Relaxed structures: Co2Pd

In Co2Pd, one Co atom in 18 was replaced by Fe, Ni or Ga. All runs used one cell of 27 atoms, in which the atoms and the lattice relaxed.

Co2Pd (P-3m1), spin-polarized, relaxed in LDA (VASP):
{"group": "P-3m1", "cell": {"a": 2.562, "c": 6.154}, "sites": [["Co", "2d", "1/3", "2/3", 0.6499], ["Pd", "1a", 0, 0, 0]]}

Fe substituting for Co in Co2Pd (P-3m1), 1 in 18, spin-polarized, relaxed in LDA (VASP):
{"group": "R3m", "cell": {"a": 7.693, "c": 18.452}, "sites": [["Co", "3a", 0, 0, 0.1057], ["Co", "3a", 0, 0, 0.4388], ["Co", "9b", 0.2218, 0.4436, 0.3387], ["Co", "9b", 0.2219, 0.1109, 0.3388], ["Co", "9b", 0.2221, 0.4441, 0.6723], ["Co", "18c", 0.0021, 0.3336, 0.1056], ["Fe", "3a", 0, 0, 0.7725], ["Pd", "9b", 0.1109, 0.5555, 0.5555], ["Pd", "9b", 0.1111, 0.2221, 0.2222], ["Pd", "9b", 0.1111, 0.2222, 0.5556]]}

Ni substituting for Co in Co2Pd (P-3m1), 1 in 18, spin-polarized, relaxed in LDA (VASP):
{"group": "R3m", "cell": {"a": 7.688, "c": 18.443}, "sites": [["Co", "3a", 0, 0, 0.1054], ["Co", "3a", 0, 0, 0.4387], ["Co", "9b", 0.2215, 0.443, 0.3391], ["Co", "9b", 0.2222, 0.1111, 0.0056], ["Co", "9b", 0.2222, 0.1111, 0.3386], ["Co", "18c", 0.0023, 0.334, 0.1055], ["Ni", "3a", 0, 0, 0.7731], ["Pd", "9b", 0.111, 0.5555, 0.8889], ["Pd", "9b", 0.111, 0.5555, 0.2224], ["Pd", "9b", 0.1111, 0.5555, 0.5554]]}

Ga substituting for Co in Co2Pd (P-3m1), 1 in 18, spin-polarized, relaxed in LDA (VASP):
{"group": "R3m", "cell": {"a": 7.717, "c": 18.442}, "sites": [["Co", "3a", 0, 0, 0.106], ["Co", "3a", 0, 0, 0.4383], ["Co", "9b", 0.2188, 0.4376, 0.3381], ["Co", "9b", 0.2216, 0.1108, 0.0059], ["Co", "9b", 0.222, 0.444, 0.0048], ["Co", "18c", 0.0092, 0.3342, 0.1056], ["Ga", "3a", 0, 0, 0.7745], ["Pd", "9b", 0.1099, 0.555, 0.5553], ["Pd", "9b", 0.111, 0.2221, 0.556], ["Pd", "9b", 0.1111, 0.2222, 0.2225]]}
